Relaxed structures: GaAlPSb

In GaAlPSb, every Sb atom was replaced by N or Bi. Each began in the structure of GaAlPSb, and the atoms and the lattice relaxed within its symmetry.

GaAlPSb (Pmm2), relaxed in r2SCAN+SOC (our DFT code):
{"group": "Pmm2", "cell": {"a": 4.101, "b": 4.102, "c": 5.823}, "sites": [["Al", "1d", 0.5, 0.5, 0.472], ["Ga", "1a", 0, 0, 0.0257], ["P", "1c", 0.5, 0, 0.2512], ["Sb", "1b", 0, 0.5, 0.7511]]}

GaAlPSb (Pmm2), relaxed in TM (VASP):
{"group": "Pmm2", "cell": {"a": 4.07, "b": 4.081, "c": 5.793}, "sites": [["Al", "1d", 0.5, 0.5, 0.4712], ["Ga", "1a", 0, 0, 0.0248], ["P", "1c", 0.5, 0, 0.252], ["Sb", "1b", 0, 0.5, 0.752]]}

GaAlPSb (Pmm2), relaxed in BLYP (SIESTA):
{"group": "Pmm2", "cell": {"a": 4.217, "b": 4.241, "c": 5.995}, "sites": [["Al", "1d", 0.5, 0.5, 0.5264], ["Ga", "1a", 0, 0, 0.9758], ["P", "1b", 0, 0.5, 0.746], ["Sb", "1c", 0.5, 0, 0.2518]]}

GaAlPN (Pmm2), relaxed in r2SCAN (our DFT code):
{"group": "Pmm2", "cell": {"a": 3.487, "b": 3.536, "c": 4.906}, "sites": [["Al", "1d", 0.5, 0.5, 0.5535], ["Ga", "1a", 0, 0, 0.9565], ["N", "1b", 0, 0.5, 0.7373], ["P", "1c", 0.5, 0, 0.2527]]}

GaAlPN (Pmm2), relaxed in BLYP (SIESTA):
{"group": "Pmm2", "cell": {"a": 3.564, "b": 3.649, "c": 5.056}, "sites": [["Al", "1d", 0.5, 0.5, 0.5491], ["Ga", "1a", 0, 0, 0.9608], ["N", "1b", 0, 0.5, 0.7339], ["P", "1c", 0.5, 0, 0.2562]]}

GaAlPBi (Pmm2), relaxed in r2SCAN (our DFT code):
{"group": "Pmm2", "cell": {"a": 4.155, "b": 4.159, "c": 5.943}, "sites": [["Al", "1d", 0.5, 0.5, 0.5348], ["Bi", "1c", 0.5, 0, 0.2496], ["Ga", "1a", 0, 0, 0.9673], ["P", "1b", 0, 0.5, 0.7483]]}

GaAlPBi (Pmm2), relaxed in r2SCAN+SOC (our DFT code):
{"group": "Pmm2", "cell": {"a": 4.15, "b": 4.157, "c": 5.952}, "sites": [["Al", "1d", 0.5, 0.5, 0.5348], ["Bi", "1c", 0.5, 0, 0.2499], ["Ga", "1a", 0, 0, 0.967], ["P", "1b", 0, 0.5, 0.7482]]}

GaAlPBi (Pmm2), relaxed in TM (VASP):
{"group": "Pmm2", "cell": {"a": 4.119, "b": 4.134, "c": 5.919}, "sites": [["Al", "1d", 0.5, 0.5, 0.5369], ["Bi", "1c", 0.5, 0, 0.2502], ["Ga", "1a", 0, 0, 0.9642], ["P", "1b", 0, 0.5, 0.7487]]}

GaAlPBi (Pmm2), relaxed in BLYP (SIESTA):
{"group": "Pmm2", "cell": {"a": 4.276, "b": 4.323, "c": 6.155}, "sites": [["Al", "1d", 0.5, 0.5, 0.5336], ["Bi", "1c", 0.5, 0, 0.2528], ["Ga", "1a", 0, 0, 0.968], ["P", "1b", 0, 0.5, 0.7455]]}

GaAlPBi (Pmm2), held on the lattice of GaAlPSb, relaxed in r2SCAN (our DFT code):
{"group": "Pmm2", "cell": {"a": 4.102, "b": 4.103, "c": 5.823}, "sites": [["Al", "1d", 0.5, 0.5, 0.4644], ["Bi", "1b", 0, 0.5, 0.7504], ["Ga", "1a", 0, 0, 0.0336], ["P", "1c", 0.5, 0, 0.2516]]}

GaAlPBi (Pmm2), held on the lattice of GaAlPSb, relaxed in r2SCAN+SOC (our DFT code):
{"group": "Pmm2", "cell": {"a": 4.101, "b": 4.102, "c": 5.823}, "sites": [["Al", "1d", 0.5, 0.5, 0.4643], ["Bi", "1b", 0, 0.5, 0.7501], ["Ga", "1a", 0, 0, 0.0338], ["P", "1c", 0.5, 0, 0.2518]]}

GaAlPBi (Pmm2), held on the lattice of GaAlPSb, relaxed in TM (VASP):
{"group": "Pmm2", "cell": {"a": 4.07, "b": 4.08, "c": 5.796}, "sites": [["Al", "1d", 0.5, 0.5, 0.4626], ["Bi", "1b", 0, 0.5, 0.7507], ["Ga", "1a", 0, 0, 0.0344], ["P", "1c", 0.5, 0, 0.2523]]}

GaAlPBi (Pmm2), held on the lattice of GaAlPSb, relaxed in BLYP (SIESTA):
{"group": "Pmm2", "cell": {"a": 4.217, "b": 4.241, "c": 5.995}, "sites": [["Al", "1d", 0.5, 0.5, 0.5349], ["Bi", "1c", 0.5, 0, 0.2521], ["Ga", "1a", 0, 0, 0.9672], ["P", "1b", 0, 0.5, 0.7458]]}
